Tetragonal Ti4AuAg from first principles

The starting structure is a calculated one from the Open Quantum Materials Database.

We optimised the atoms and lattice with plane-wave PBEsol, keeping the symmetry. For comparison we relaxed it with the machine-learned potential MACE-MPA-0.

Computing times, on virtual CPUs of a shared AMD EPYC server
Method | k-points | One run
PBEsol | 13×13×4 | 37 s on 1 CPU
r2SCAN | 13×13×4 | 43 s on 1 CPU
HSE06 | 11×11×3 | 49 s on 4 CPUs
HISS | 11×11×3 | 52 s on 4 CPUs
MACE-MPA-0 | n/a | under 1 s on 1 CPU
PBEsol+DMFT (w2dynamics) | 14×14×4 | not given
One run is the wall time to compute the 6-atom cell from scratch, at fixed geometry with those k-points, plus any analysis of its bands, orbitals and charges, which differs between methods. DMFT's k-points and times are for primitive cells, which can have fewer atoms, and one run covers its bands and all the iterations of its loop.

The plasma energy is the unscreened one, from the bands' slopes on the Fermi surface, which was sampled on a fine grid of its own, and not on the k-mesh. It is not the plasmon's energy, which is shifted by transitions between bands. Among metals that have been measured, Drude fits to optical data mostly come within 10% of such values for simple and noble metals. They are up to about 40% lower for transition metals and their compounds, and lower still for strongly correlated ones. The mean over directions is a root mean square. Spin-orbit coupling can matter with Au: in tests on metals with 5d elements, it lowered the plasma energy by 5% typically and 17% at most. The resistivity is only the part that phonons cause in a perfect, ordered crystal, by the Boltzmann equation with harmonic phonons and no thermal expansion. In tests, half of 74 compounds measured 1.1 to 2 times r2SCAN's value, or 1.2 to 2.1 times PBEsol's, in part from their defects. A quarter measured more, carbides often several times as much, and a few about a third less than was computed. Spin-orbit coupling is left out, and can matter with Au: in tests with Ta, W, Re, Ir and Pt, leaving it out put the resistivity 4 to 36% low. The mean over directions is the inverse of the mean conductivity, and is near a polycrystal's value.

The crystal is tetragonal (P4/mmm). Its primitive cell in JSON:
{"lattice_angstrom": [[2.9497, 0.0, 0.0], [0.0, 2.9497, 0.0], [0.0, 0.0, 11.4466]], "species": ["Ti", "Ti", "Ti", "Ti", "Ag", "Au"], "fractional": [[0.0, 0.0, 0.3326], [0.0, 0.0, 0.6674], [0.5, 0.5, 0.172], [0.5, 0.5, 0.828], [0.0, 0.0, 0.0], [0.5, 0.5, 0.5]]}

At 0 K, PBEsol finds no imaginary vibration in a supercell of 192 atoms, though r2SCAN in a DFT program finds an imaginary vibration in a supercell of 192 atoms, which may only come from too few k-points.

Property | PBEsol | MACE-MPA-0
Formation energy (eV/atom) | −0.226 | −0.200
Volume per atom (Å³) | 16.60 | 17.17
Resistivity from phonons at 300 K (mean over directions), in μΩ cm | 43.2 | n/a
Drude plasma energy (mean over directions), in eV | 3.67 | n/a

It has no band gap in PBEsol, and the states at the Fermi level are mainly Ti d. It has none in HSE06 or HISS either. Dynamical mean-field theory (PBEsol+DMFT in w2dynamics; U = 3.7 eV and J = 0.57 eV on Ti d) describes the paramagnet at 600 K. Such results depend on U and J. The paramagnet is a Fermi liquid. It has a mass enhancement of 1.2 and no large unscreened d moment.